Trigonal Sn6C5Si5 from first principles

This crystal was modelled from Sn6Ge5Si5 (P3m1; itself made from Ge by substitution) by replacing Ge by C.

The geometry is from r2SCAN (VASP, 520 eV cutoff) under symmetry constraints. Values from PBEsol (GPAW) and the machine-learned potential MACE-MPA-0 follow a separate relaxation.

Computing times, on virtual CPUs of a shared Intel Xeon server
Method | k-points | One run
r2SCAN (VASP) | 9×9×1 | not given
PBEsol (GPAW) | 9×9×1 | 93 s on 4 CPUs
HSE06 (VASP) | 8×8×1 | not given
MACE-MPA-0 | n/a | under 1 s on 1 CPU
One run is the wall time to compute the 16-atom cell from scratch, at fixed geometry with those k-points, plus any analysis of its bands, orbitals and charges, which differs between methods. HSE06 (VASP) takes its exact exchange from every second k-point along each axis.

The formation energy's elemental references include diamond-cubic C. The density of states is a broadened average over interpolated bands, and can be 20% or more from the value at the Fermi level itself.

Trigonal, P3m1 (No. 156), with a = 3.685 Å, c = 24.897 Å
Si 1a (0, 0, 0.2909), 1a (0, 0, 0.0469), 1b (1/3, 2/3, 0.0809), 1b (1/3, 2/3, 0.6589), 1b (1/3, 2/3, 0.5647)
C 1a (0, 0, 0.2156), 1c (2/3, 1/3, 0.4284), 1a (0, 0, 0.7971), 1a (0, 0, 0.5451), 1c (2/3, 1/3, 0.9132)
Sn 1a (0, 0, 0.4564), 1b (1/3, 2/3, 0.1862), 1c (2/3, 1/3, 0.3406), 1a (0, 0, 0.7089), 1a (0, 0, 0.9416), 1c (2/3, 1/3, 0.8248)

Method | Formation energy (eV/atom) | Volume per atom (Å³) | Bulk modulus (GPa) | Density of states within 0.4 eV of E_F (states/eV per atom)
r2SCAN | 0.655 | 18.30 | n/a | 0.16
PBEsol | 0.658 | 18.03 | n/a | 0.20
MACE-MPA-0 | 0.593 | 18.66 | 95 | n/a

It has no band gap in r2SCAN. It has none in HSE06 either.

At 0 K, MACE-MPA-0 finds no imaginary vibration in a supercell of 64 atoms. In r2SCAN it is unstable against its elements.